Relaxed structures: ScAlN2

In ScAlN2, one N atom in 16 (next to 4 Sc) was replaced by C or S. All runs used one cell of 32 atoms, in which the atoms and the lattice relaxed.

ScAlN2 (R3m), relaxed in r2SCAN:
{"group": "R3m", "cell": {"a": 3.252, "c": 32.469}, "sites": [["Al", "3a", 0, 0, 0.2528], ["Al", "3a", 0, 0, 0.996], ["N", "3a", 0, 0, 0.1947], ["N", "3a", 0, 0, 0.4381], ["N", "3a", 0, 0, 0.6809], ["N", "3a", 0, 0, 0.9376], ["Sc", "3a", 0, 0, 0.5034], ["Sc", "3a", 0, 0, 0.7467]]}

ScAlN2 (R3m), relaxed in r2SCAN+D3(BJ)-ATM:
{"group": "R3m", "cell": {"a": 3.244, "c": 32.403}, "sites": [["Al", "3a", 0, 0, 0.2528], ["Al", "3a", 0, 0, 0.996], ["N", "3a", 0, 0, 0.1947], ["N", "3a", 0, 0, 0.4381], ["N", "3a", 0, 0, 0.6808], ["N", "3a", 0, 0, 0.9376], ["Sc", "3a", 0, 0, 0.5033], ["Sc", "3a", 0, 0, 0.7466]]}

ScAlN2 (R3m), relaxed in B3LYP:
{"group": "R3m", "cell": {"a": 3.27, "c": 32.58}, "sites": [["Al", "3a", 0, 0, 0.0041], ["Al", "3a", 0, 0, 0.7473], ["N", "3a", 0, 0, 0.0624], ["N", "3a", 0, 0, 0.319], ["N", "3a", 0, 0, 0.5619], ["N", "3a", 0, 0, 0.8054], ["Sc", "3a", 0, 0, 0.2532], ["Sc", "3a", 0, 0, 0.4966]]}

ScAlN2 (R3m), relaxed in HSE06:
{"group": "R3m", "cell": {"a": 3.251, "c": 32.386}, "sites": [["Al", "3a", 0, 0, 0.0041], ["Al", "3a", 0, 0, 0.7473], ["N", "3a", 0, 0, 0.0625], ["N", "3a", 0, 0, 0.319], ["N", "3a", 0, 0, 0.5619], ["N", "3a", 0, 0, 0.8055], ["Sc", "3a", 0, 0, 0.2532], ["Sc", "3a", 0, 0, 0.4966]]}

C substituting for N (next to 4 Sc) in ScAlN2 (R3m), 1 in 16, spin-polarized, relaxed in r2SCAN:
{"group": "R3m", "cell": {"a": 6.508, "c": 32.696}, "sites": [["Al", "3a", 0, 0, 0.2523], ["Al", "3a", 0, 0, 0.9958], ["Al", "9b", 0, 0.5, 0.9955], ["Al", "9b", 0.1681, 0.3363, 0.5865], ["C", "3a", 0, 0, 0.4415], ["N", "3a", 0, 0, 0.1943], ["N", "3a", 0, 0, 0.6804], ["N", "3a", 0, 0, 0.9381], ["N", "9b", 0.0002, 0.5001, 0.9375], ["N", "9b", 0.0004, 0.5002, 0.6803], ["N", "9b", 0.0006, 0.5003, 0.4373], ["N", "9b", 0.1702, 0.3403, 0.529], ["Sc", "3a", 0, 0, 0.5082], ["Sc", "3a", 0, 0, 0.7459], ["Sc", "9b", 0.0006, 0.5003, 0.5028], ["Sc", "9b", 0.0045, 0.5022, 0.7456]]}

C substituting for N (next to 4 Sc) in ScAlN2 (R3m), 1 in 16, spin-polarized, relaxed in PBEsol:
{"group": "R3m", "cell": {"a": 6.492, "c": 32.598}, "sites": [["Al", "3a", 0, 0, 0.2477], ["Al", "3a", 0, 0, 0.5039], ["Al", "9b", 0.0028, 0.5014, 0.2469], ["Al", "9b", 0.1667, 0.3334, 0.8375], ["C", "3a", 0, 0, 0.0586], ["N", "3a", 0, 0, 0.3061], ["N", "3a", 0, 0, 0.5619], ["N", "3a", 0, 0, 0.8192], ["N", "9b", 0.007, 0.5035, 0.3048], ["N", "9b", 0.1668, 0.3336, 0.8959], ["N", "9b", 0.1668, 0.3337, 0.1526], ["N", "9b", 0.167, 0.334, 0.396], ["Sc", "3a", 0, 0, 0.754], ["Sc", "3a", 0, 0, 0.9922], ["Sc", "9b", 0.1669, 0.3338, 0.3309], ["Sc", "9b", 0.1687, 0.3374, 0.0876]]}

C substituting for N (next to 4 Sc) in ScAlN2 (R3m), 1 in 16, spin-polarized, relaxed in r2SCAN+D3(BJ)-ATM:
{"group": "R3m", "cell": {"a": 6.491, "c": 32.629}, "sites": [["Al", "3a", 0, 0, 0.2477], ["Al", "3a", 0, 0, 0.5042], ["Al", "9b", 0.003, 0.5015, 0.2468], ["Al", "9b", 0.1667, 0.3334, 0.8378], ["C", "3a", 0, 0, 0.0585], ["N", "3a", 0, 0, 0.3057], ["N", "3a", 0, 0, 0.5618], ["N", "3a", 0, 0, 0.8196], ["N", "9b", 0.0071, 0.5035, 0.3043], ["N", "9b", 0.1668, 0.3336, 0.8959], ["N", "9b", 0.1668, 0.3337, 0.153], ["N", "9b", 0.167, 0.334, 0.396], ["Sc", "3a", 0, 0, 0.7542], ["Sc", "3a", 0, 0, 0.9918], ["Sc", "9b", 0.167, 0.3339, 0.3306], ["Sc", "9b", 0.1688, 0.3377, 0.0878]]}

S substituting for N (next to 4 Sc) in ScAlN2 (R3m), 1 in 16, spin-polarized, relaxed in r2SCAN:
{"group": "R3m", "cell": {"a": 6.555, "c": 32.976}, "sites": [["Al", "3a", 0, 0, 0.251], ["Al", "3a", 0, 0, 0.9971], ["Al", "9b", 0.0006, 0.5003, 0.9943], ["Al", "9b", 0.1724, 0.3447, 0.5874], ["N", "3a", 0, 0, 0.1932], ["N", "3a", 0, 0, 0.6791], ["N", "3a", 0, 0, 0.9397], ["N", "9b", 0.0054, 0.5027, 0.4368], ["N", "9b", 0.1671, 0.3342, 0.2697], ["N", "9b", 0.1692, 0.3385, 0.0119], ["N", "9b", 0.1758, 0.3515, 0.5302], ["S", "3a", 0, 0, 0.4484], ["Sc", "3a", 0, 0, 0.5212], ["Sc", "3a", 0, 0, 0.7453], ["Sc", "9b", 0.0019, 0.5009, 0.502], ["Sc", "9b", 0.0306, 0.5153, 0.7426]]}

S substituting for N (next to 4 Sc) in ScAlN2 (R3m), 1 in 16, spin-polarized, relaxed in PBEsol:
{"group": "R3m", "cell": {"a": 6.535, "c": 32.884}, "sites": [["Al", "3a", 0, 0, 0.2492], ["Al", "3a", 0, 0, 0.5026], ["Al", "9b", 0.0115, 0.5058, 0.246], ["Al", "9b", 0.1668, 0.3336, 0.8388], ["N", "3a", 0, 0, 0.3072], ["N", "3a", 0, 0, 0.5603], ["N", "3a", 0, 0, 0.8206], ["N", "9b", 0.0009, 0.5005, 0.5637], ["N", "9b", 0.0047, 0.5024, 0.821], ["N", "9b", 0.0192, 0.5096, 0.3035], ["N", "9b", 0.1692, 0.3384, 0.3968], ["S", "3a", 0, 0, 0.051], ["Sc", "3a", 0, 0, 0.7548], ["Sc", "3a", 0, 0, 0.9784], ["Sc", "9b", 0.1676, 0.3352, 0.3317], ["Sc", "9b", 0.181, 0.3621, 0.0904]]}

S substituting for N (next to 4 Sc) in ScAlN2 (R3m), 1 in 16, spin-polarized, relaxed in r2SCAN+D3(BJ)-ATM:
{"group": "R3m", "cell": {"a": 6.537, "c": 32.905}, "sites": [["Al", "3a", 0, 0, 0.2491], ["Al", "3a", 0, 0, 0.5028], ["Al", "9b", 0.0116, 0.5058, 0.2459], ["Al", "9b", 0.167, 0.3339, 0.839], ["N", "3a", 0, 0, 0.3068], ["N", "3a", 0, 0, 0.5603], ["N", "3a", 0, 0, 0.821], ["N", "9b", 0.0009, 0.5004, 0.5637], ["N", "9b", 0.0053, 0.5026, 0.8215], ["N", "9b", 0.0187, 0.5094, 0.3031], ["N", "9b", 0.1694, 0.3389, 0.3966], ["S", "3a", 0, 0, 0.0513], ["Sc", "3a", 0, 0, 0.7549], ["Sc", "3a", 0, 0, 0.9785], ["Sc", "9b", 0.1676, 0.3353, 0.3314], ["Sc", "9b", 0.1817, 0.3635, 0.0907]]}

S substituting for N (next to 4 Sc) in ScAlN2 (R3m), 1 in 16, spin-polarized, relaxed in B3LYP:
{"group": "R3m", "cell": {"a": 6.596, "c": 33.109}, "sites": [["Al", "3a", 0, 0, 0.2511], ["Al", "3a", 0, 0, 0.9966], ["Al", "9b", 0.0006, 0.5003, 0.9944], ["Al", "9b", 0.1717, 0.3435, 0.5872], ["N", "3a", 0, 0, 0.1933], ["N", "3a", 0, 0, 0.6795], ["N", "3a", 0, 0, 0.9392], ["N", "9b", 0.0053, 0.5026, 0.4371], ["N", "9b", 0.167, 0.334, 0.2699], ["N", "9b", 0.1687, 0.3374, 0.012], ["N", "9b", 0.1745, 0.349, 0.53], ["S", "3a", 0, 0, 0.4471], ["Sc", "3a", 0, 0, 0.5198], ["Sc", "3a", 0, 0, 0.7459], ["Sc", "9b", 0.0017, 0.5008, 0.5023], ["Sc", "9b", 0.0332, 0.5166, 0.7427]]}

S substituting for N (next to 4 Sc) in ScAlN2 (R3m), 1 in 16, spin-polarized, relaxed in HSE06:
{"group": "R3m", "cell": {"a": 6.553, "c": 32.886}, "sites": [["Al", "3a", 0, 0, 0.2491], ["Al", "3a", 0, 0, 0.5029], ["Al", "9b", 0.0116, 0.5058, 0.246], ["Al", "9b", 0.167, 0.334, 0.839], ["N", "3a", 0, 0, 0.307], ["N", "3a", 0, 0, 0.5604], ["N", "3a", 0, 0, 0.8207], ["N", "9b", 0.001, 0.5005, 0.5637], ["N", "9b", 0.0051, 0.5026, 0.8213], ["N", "9b", 0.0177, 0.5089, 0.3033], ["N", "9b", 0.1694, 0.3388, 0.3965], ["S", "3a", 0, 0, 0.0517], ["Sc", "3a", 0, 0, 0.7545], ["Sc", "3a", 0, 0, 0.9786], ["Sc", "9b", 0.1676, 0.3352, 0.3313], ["Sc", "9b", 0.1824, 0.3648, 0.0906]]}
